PtPdSi (Pm)

The starting structure is that of Pd2Si (P-62m), with half of the Pd replaced by Pt in one ordered arrangement.

How was it computed?
PBEsol: plane-wave DFT (VASP), gave the structure
SevenNet-l3i5: machine-learned potential, relaxed for itself

Computing times, on virtual CPUs of a shared server
Method | k-points | One run
PBEsol (VASP) | 6×10×6 | 2.6 min on 2 CPUs
SevenNet-l3i5 | n/a | under 1 s on 1 CPU
One run is the wall time to compute the 9-atom cell from scratch, at fixed geometry with those k-points, plus any analysis of its bands, orbitals and charges, which differs between methods.

The density of states is a broadened average over interpolated bands, and can be 20% or more from the value at the Fermi level itself.

Where are the atoms?
The crystal is monoclinic (Pm). Its primitive cell in extended XYZ format, in Å:
9
Lattice="0 3.151 5.6472 -3.5195 0 0 0 -6.3881 0.0003" pbc="T T T"
Si 0 -0.055 3.743
Si 0 -3.232 1.924
Si -1.76 -0.014 0.025
Pd 0 -1.525 5.645
Pd 0 2.291 4.159
Pd -1.76 0.64 5.581
Pt 0 -0.891 1.51
Pt -1.76 -1.958 3.496
Pt -1.76 -5.052 2.153

What is known of its stability?
At 0 K, SevenNet-l3i5 finds a vibration that is very soft or unstable.

What does the calculation predict?
Formation energy (eV/atom): PBEsol gives −0.724, SevenNet-l3i5 gives −0.671
Volume per atom (Å³): PBEsol gives 14.11, SevenNet-l3i5 gives 14.66
Bulk modulus (GPa): SevenNet-l3i5 gives 187
Density of states at E_F (states/eV per atom): PBEsol gives 0.20

It has no band gap in PBEsol.